Orthorhombic TaVCN from first principles

This crystal was modelled from TaNbCN (Pmm2; itself made from TaN by substitution) by replacing Nb by V.

Structure relaxed by PBEsol in the program Quantum ESPRESSO. Relaxed separately: the machine-learned potential MACE-MPA-0.

Computing times, on virtual CPUs of a shared server
Method | k-points | One run
PBEsol (Quantum ESPRESSO) | 13×13×7 | 2 min on 1 CPU
r2SCAN (VASP) | 13×13×7 | not given
MACE-MPA-0 | n/a | under 1 s on 1 CPU
One run is the wall time to compute the 4-atom cell from scratch, at fixed geometry with those k-points, plus any analysis of its bands, orbitals and charges, which differs between methods.

The formation energy's elemental references include diamond-cubic C. The plasma energy is the unscreened one, from the bands' slopes on the Fermi surface, which was sampled on a fine grid of its own, and not on the k-mesh. It is not the plasmon's energy, which is shifted by transitions between bands. Among metals that have been measured, Drude fits to optical data mostly come within 10% of such values for simple and noble metals. They are up to about 40% lower for transition metals and their compounds, and lower still for strongly correlated ones. The mean over directions is a root mean square. Spin-orbit coupling can matter with Ta: in tests on metals with 5d elements, it lowered the plasma energy by 5% typically and 17% at most. The product ρλ of resistivity and mean free path follows from the Fermi surface alone, which was sampled on a fine grid of its own, and not on the k-mesh. It assumes one mean free path λ for all electrons, and gives neither ρ nor λ by itself. The smaller it is, the less resistivity a thin film's or wire's surfaces add. As a guide to real films it is rough: among metals that have been measured, fits to resistivity against thickness match it for some, and are larger for most, at times tenfold. The mean over directions is a harmonic one. Spin-orbit coupling can matter with Ta: in tests on W and Pt, it raised ρλ by 10 to 25%.

Property | Method and value
Formation energy (eV/atom) | PBEsol gives −0.739, MACE-MPA-0 gives −0.574
Volume per atom (Å³) | PBEsol gives 9.89, MACE-MPA-0 gives 10.22
Drude plasma energy (mean over directions), in eV | PBEsol gives 4.21
Resistivity times mean free path, ρλ (mean over directions), in 10⁻¹⁶ Ω m² | PBEsol gives 9.2

It has no band gap in PBEsol, and the states at the Fermi level are mainly V d and Ta d.

At 0 K, MACE-MPA-0 finds no imaginary vibration in a supercell of 32 atoms.

The crystal is orthorhombic (Pmm2). Its primitive cell in fractional coordinates:
a, b, c = 2.756, 2.897, 4.955 Å; α, β, γ = 90°, 90°, 90°
C 0 0.5 0.8185
N 0 0 0.3452
V 0.5 0.5 0.5015
Ta 0.5 0 0.0016